Relaxed structures: RhCo3

Films of RhCo3 with (0001) faces were cut to different thicknesses. Each has the bulk's composition, and bare surfaces. The in-plane lattice was held at the bulk's, and all atoms relaxed.

The (0001) surface of RhCo3 (P63/mmc), 4.1 Å film, spin-polarized, relaxed in PBEsol:
8
Lattice="5.0791 0 0 -2.5396 4.3986 0 0 0 15.0294" pbc="T T F"
Rh 2.54 1.466 6.476
Co 0 1.446 6.571
Co -1.287 3.675 6.571
Co 1.287 3.675 6.571
Co 1.253 0.723 8.458
Co 3.827 0.723 8.458
Co 2.54 2.952 8.458
Rh 0 2.932 8.553

The (0001) surface of RhCo3 (P63/mmc), 4.1 Å film, spin-polarized, relaxed in r2SCAN:
8
Lattice="5.1307 0 0 -2.5653 4.4433 0 0 0 15.0294" pbc="T T F"
Rh 2.565 1.481 6.45
Co 0 1.469 6.584
Co -1.293 3.709 6.584
Co 1.293 3.709 6.584
Co 1.272 0.734 8.445
Co 3.858 0.734 8.445
Co 2.565 2.974 8.445
Rh 0 2.962 8.579

The (0001) surface of RhCo3 (P63/mmc), 6.1 Å film, spin-polarized, relaxed in PBEsol:
12
Lattice="5.0791 0 0 -2.5396 4.3986 0 0 0 17.0588" pbc="T T F"
Rh 2.54 1.466 6.502
Co 0 1.431 6.56
Co -1.3 3.683 6.56
Co 1.3 3.683 6.56
Co 1.238 0.715 8.529
Co 3.841 0.715 8.529
Rh 0 2.932 8.529
Co 2.54 2.969 8.529
Co 0 1.431 10.499
Co -1.3 3.683 10.499
Co 1.3 3.683 10.499
Rh 2.54 1.466 10.557

The (0001) surface of RhCo3 (P63/mmc), 6.1 Å film, spin-polarized, relaxed in r2SCAN:
12
Lattice="5.1307 0 0 -2.5653 4.4433 0 0 0 17.0588" pbc="T T F"
Co 0 1.456 6.545
Rh 2.565 1.481 6.502
Co -1.305 3.715 6.545
Co 1.305 3.715 6.545
Co 1.231 0.711 8.529
Co 3.9 0.711 8.529
Rh 0 2.962 8.529
Co 2.565 3.022 8.529
Co 0 1.456 10.514
Co -1.305 3.715 10.514
Co 1.305 3.715 10.514
Rh 2.565 1.481 10.557

The (0001) surface of RhCo3 (P63/mmc), 8.1 Å film, spin-polarized, relaxed in PBEsol:
16
Lattice="5.0791 0 0 -2.5396 4.3986 0 0 0 19.0881" pbc="T T F"
Rh 2.54 1.466 6.482
Co 0 1.439 6.553
Co -1.293 3.679 6.553
Co 1.293 3.679 6.553
Co 1.226 0.708 8.489
Co 3.853 0.708 8.489
Rh 0 2.932 8.545
Co 2.54 2.983 8.489
Rh 2.54 1.466 10.543
Co 0 1.416 10.599
Co -1.314 3.691 10.599
Co 1.313 3.691 10.599
Co 1.246 0.72 12.535
Co 3.833 0.72 12.535
Co 2.54 2.96 12.535
Rh 0 2.932 12.606

The (0001) surface of RhCo3 (P63/mmc), 8.1 Å film, spin-polarized, relaxed in r2SCAN:
16
Lattice="5.1307 0 0 -2.5653 4.4433 0 0 0 19.0881" pbc="T T F"
Co 0 1.465 6.531
Rh 2.565 1.481 6.453
Co -1.297 3.711 6.531
Co 1.297 3.711 6.531
Co 1.242 0.717 8.464
Co 3.888 0.717 8.464
Rh 0 2.962 8.531
Co 2.565 3.009 8.464
Co 0 1.434 10.624
Rh 2.565 1.481 10.557
Co -1.323 3.726 10.624
Co 1.323 3.726 10.624
Co 1.269 0.732 12.557
Co 3.862 0.732 12.557
Rh 0 2.962 12.635
Co 2.565 2.978 12.557
